Relaxed structures: CuInSTe

Films of CuInSTe with (010) faces were cut to different thicknesses. Each has the bulk's composition, and bare surfaces. Indices refer to the conventional cell of the ordered crystal (Cc). The in-plane lattice was held at the bulk's, and all atoms relaxed.

CuInSTe (Cc), relaxed in r2SCAN+rVV10:
{"group": "Cc", "cell": {"a": 8.259, "b": 8.26, "c": 7.166, "beta": 125.07}, "sites": [["Cu", "4a", 0.0001, 0.0969, 0.9999], ["In", "4a", 0.4567, 0.1392, 0.9993], ["S", "4a", 0.0864, 0.1119, 0.7484], ["Te", "4a", 0.121, 0.3564, 0.2509]]}

The (010) surface of CuInSTe (Cc), 4.1 Å film, relaxed in HSE06:
8
Lattice="7.2141 -0.0073 0 -2.419 6.8313 0 0 0 15.3985" pbc="T T F"
Te 5.892 0.921 6.365
S 1.205 4.785 6.58
In -0.623 3.412 7.288
Cu 1.124 6.815 7.497
Cu 2.333 3.399 7.902
In -1.833 6.828 8.11
S 2.414 1.369 8.818
Te 4.682 4.337 9.034

The (010) surface of CuInSTe (Cc), 4.1 Å film, relaxed in PBEsol:
8
Lattice="7.1517 -0.0033 0 -2.3944 6.7243 0 0 0 15.3985" pbc="T T F"
Te 5.792 0.856 6.383
S 1.209 4.774 6.587
In -0.555 3.3 7.35
Cu 3.489 0.037 7.492
Cu 2.291 3.399 7.906
In -1.752 6.662 8.049
S 2.406 1.412 8.812
Te 4.595 4.218 9.016

The (010) surface of CuInSTe (Cc), 4.1 Å film, relaxed in r2SCAN:
8
Lattice="7.2125 -0.007 0 -2.4182 6.7842 0 0 0 15.3985" pbc="T T F"
Te 5.868 0.894 6.368
S 1.213 4.793 6.587
In -0.569 3.345 7.353
Cu 3.502 0.008 7.493
Cu 2.293 3.4 7.906
In -1.778 6.737 8.045
S 2.422 1.401 8.812
Te 4.659 4.286 9.03

The (010) surface of CuInSTe (Cc), 8.2 Å film, relaxed in HSE06:
16
Lattice="7.2141 -0.0073 0 -2.419 6.8313 0 0 0 19.5216" pbc="T T F"
Te 6.025 0.915 6.41
S 1.397 4.627 6.486
In -0.615 3.529 7.078
Cu 1.308 6.711 7.3
Cu 2.246 3.505 8.299
S 2.457 1.15 8.675
In 0.089 0.275 8.794
Te 4.706 4.322 8.907
Te 1.099 4.326 10.614
In 3.696 0.272 10.728
S 6.064 1.146 10.847
Cu 5.853 3.501 11.222
Cu -2.299 6.715 12.221
In 2.992 3.525 12.443
S 5.004 4.623 13.035
Te 2.418 0.919 13.111

The (010) surface of CuInSTe (Cc), 8.2 Å film, relaxed in PBEsol:
16
Lattice="7.1517 -0.0033 0 -2.3944 6.7243 0 0 0 19.5216" pbc="T T F"
Te 5.95 0.866 6.453
S 1.437 4.603 6.522
In -0.563 3.463 7.161
Cu 1.34 6.629 7.362
Cu 2.172 3.452 8.318
S 2.442 1.173 8.617
In 0.087 0.265 8.847
Te 4.61 4.205 8.953
Te 1.034 4.207 10.568
In 3.662 0.263 10.675
S 6.018 1.172 10.905
Cu 5.748 3.451 11.204
Cu -2.236 6.631 12.159
In 3.013 3.461 12.361
S 5.013 4.601 12.999
Te 2.374 0.867 13.068

The (010) surface of CuInSTe (Cc), 8.2 Å film, relaxed in r2SCAN:
16
Lattice="7.2125 -0.007 0 -2.4182 6.7842 0 0 0 19.5216" pbc="T T F"
Te 6.004 0.887 6.416
S 1.43 4.626 6.525
In -0.593 3.502 7.098
Cu 1.34 6.684 7.337
Cu 2.204 3.474 8.325
S 2.462 1.161 8.639
In 0.088 0.269 8.813
Te 4.675 4.261 8.914
Te 1.068 4.264 10.608
In 3.694 0.266 10.709
S 6.068 1.158 10.882
Cu 5.81 3.47 11.197
Cu -2.266 6.688 12.185
In 3.014 3.498 12.423
S 5.036 4.622 12.996
Te 2.398 0.89 13.106

The (010) surface of CuInSTe (Cc), 12.4 Å film, relaxed in HSE06:
24
Lattice="7.2141 -0.0073 0 -2.419 6.8313 0 0 0 23.6447" pbc="T T F"
Te 6.058 0.899 6.366
S 1.422 4.617 6.498
In -0.592 3.507 7.058
Cu 1.347 6.718 7.268
Cu 2.274 3.491 8.299
S 2.475 1.154 8.627
In 0.122 0.243 8.75
Te 4.727 4.3 8.878
Te 1.182 4.364 10.637
In 3.742 0.323 10.662
S 6.13 1.086 10.81
Cu 5.957 3.427 11.043
Cu 7.166 0.011 12.601
S 4.921 4.502 12.834
Te 2.392 0.948 13.008
In 2.532 3.738 12.983
Te 5.936 0.885 14.767
In -1.087 3.658 14.895
S 1.265 4.569 15.018
Cu 3.483 0.076 15.346
Cu 2.556 3.302 16.376
In 0.618 0.091 16.587
S 2.631 1.201 17.147
Te 4.849 4.315 17.278

The (010) surface of CuInSTe (Cc), 12.4 Å film, relaxed in PBEsol:
24
Lattice="7.1517 -0.0033 0 -2.3944 6.7243 0 0 0 23.6447" pbc="T T F"
Te 5.98 0.861 6.41
S 1.461 4.602 6.581
In -0.547 3.448 7.163
Cu 1.383 6.651 7.364
Cu 2.209 3.449 8.357
S 2.46 1.182 8.606
In 0.12 0.226 8.793
Te 4.642 4.183 8.958
Te 1.134 4.255 10.631
In 3.714 0.329 10.654
S 6.108 1.087 10.875
Cu 5.895 3.347 11.057
Cu 4.698 6.71 12.588
S 4.911 4.449 12.77
Te 2.331 0.893 13.014
In 2.516 3.691 12.991
Te 5.839 0.82 14.687
In -1.077 3.588 14.852
S 1.262 4.544 15.038
Cu 3.407 0.087 15.287
Cu 2.58 3.289 16.281
In 0.65 0.085 16.481
S 2.659 1.24 17.064
Te 4.783 4.224 17.235

The (010) surface of CuInSTe (Cc), 12.4 Å film, relaxed in r2SCAN:
24
Lattice="7.2125 -0.007 0 -2.4182 6.7842 0 0 0 23.6447" pbc="T T F"
Te 6.038 0.878 6.371
S 1.453 4.62 6.552
In -0.571 3.484 7.096
Cu 1.381 6.696 7.313
Cu 2.24 3.469 8.336
S 2.479 1.169 8.595
In 0.122 0.235 8.763
Te 4.702 4.239 8.912
In 3.744 0.326 10.646
Te 1.156 4.306 10.641
S 6.146 1.087 10.846
Cu 5.946 3.387 11.049
Cu 7.155 -0.005 12.596
S 4.937 4.479 12.799
Te 2.365 0.914 13.004
In 2.535 3.718 12.999
Te 5.911 0.846 14.733
In -1.087 3.627 14.881
S 1.27 4.561 15.05
Cu 3.45 0.077 15.309
Cu 2.59 3.304 16.332
In 0.638 0.092 16.549
S 2.662 1.227 17.093
Te 4.829 4.27 17.274

The (010) surface of CuInSTe (Cc), 12.4 Å film, relaxed in r2SCAN+rVV10:
24
Lattice="7.1835 -0.0087 0 -2.4102 6.7477 0 0 0 23.6447" pbc="T T F"
Te 6.019 0.866 6.387
S 1.453 4.598 6.555
In -0.562 3.465 7.127
Cu 1.379 6.663 7.338
Cu 2.22 3.46 8.35
S 2.467 1.167 8.608
In 0.121 0.229 8.777
Te 4.675 4.205 8.932
Te 1.144 4.28 10.642
In 3.728 0.328 10.65
S 6.123 1.079 10.851
Cu 5.919 3.363 11.058
Cu 4.714 6.736 12.587
S 4.918 4.453 12.794
Te 2.349 0.906 13.002
In 2.523 3.702 12.994
Te 5.88 0.831 14.713
In -1.084 3.603 14.868
S 1.262 4.541 15.037
Cu 3.425 0.086 15.295
Cu 2.584 3.289 16.307
In 0.643 0.091 16.518
S 2.658 1.224 17.09
Te 4.814 4.24 17.257
